Computed properties of CaZr2Ru2 (I4/mmm)

This crystal was built from CaHf2Ir2 (I4/mmm) by replacing Hf by Zr, then replacing Ir by Ru.

Structure relaxed by r2SCAN in our DFT code. Relaxed separately: the hybrid HSE06 (our DFT code), PBEsol (our DFT code) and the machine-learned potential PET-OMat-S.

Computing times, on virtual CPUs of a shared AMD EPYC server
Method | k-points | One run
r2SCAN (our DFT code) | 9×9×9 | 35 s on 1 CPU
r2SCAN (VASP) | 9×9×9 | not given
PBEsol (our DFT code) | 9×9×9 | 31 s on 1 CPU
r2SCAN+rVV10 (our DFT code) | 9×9×9 | 19 s on 1 CPU
r2SCAN-L (VASP) | 9×9×9 | not given
HISS (our DFT code) | 7×7×7 | 34 s on 4 CPUs
HSE06 (our DFT code) | 7×7×7 | 38 s on 4 CPUs
PET-OMat-S | n/a | under 1 s on 1 CPU
PBEsol+DMFT (w2dynamics) | 10×10×10 | not given
One run is the wall time to compute the 5-atom cell from scratch, at fixed geometry with those k-points, plus any analysis of its bands, orbitals and charges, which differs between methods. DMFT's k-points and times are for primitive cells, which can have fewer atoms, and one run covers its bands and all the iterations of its loop.

HSE06 tends to make a metal's bands too wide and its moments too large, so a GGA is often nearer to measurement. The density of states is a broadened average over interpolated bands, and can be 20% or more from the value at the Fermi level itself.

data_CaZr2Ru2
_symmetry_space_group_name_H-M 'I4/mmm'
_symmetry_Int_Tables_number 139
_cell_length_a 4.43
_cell_length_b 4.43
_cell_length_c 11.227
_cell_angle_alpha 90
_cell_angle_beta 90
_cell_angle_gamma 90
loop_
_atom_site_label
_atom_site_fract_x
_atom_site_fract_y
_atom_site_fract_z
Ca1 0 0 0
Zr1 0 0.5 0.25
Ru1 0 0 0.3869

Property | Method and value
Formation energy (eV/atom) | r2SCAN gives −0.246, HSE06 gives −0.268, PBEsol gives −0.166, PET-OMat-S gives −0.226
Volume per atom (Å³) | r2SCAN gives 22.03, HSE06 gives 21.88, PBEsol gives 21.43, PET-OMat-S gives 22.30
Bulk modulus (GPa) | HSE06 gives 109, PBEsol gives 110, PET-OMat-S gives 98
Density of states at E_F (states/eV per atom) | r2SCAN gives 0.58, HSE06 gives 0.46, PBEsol gives 0.65
Shear modulus (GPa) | PBEsol gives 21, PET-OMat-S gives 29
Debye temperature from elasticity (K) | PBEsol gives 216, PET-OMat-S gives 254

It has no band gap in r2SCAN, and the states at the Fermi level are mainly Zr d and Ru d. It has none in HISS or HSE06 either. Dynamical mean-field theory (PBEsol+DMFT in w2dynamics; U = 4.7 eV and J = 0.62 eV on Ru d) describes the paramagnet at 600 K. Such results depend on U and J. The paramagnet is a Fermi liquid. It has a mass enhancement of 1.1 and no large unscreened d moment.

At 0 K, r2SCAN finds no imaginary vibration at the zone centre.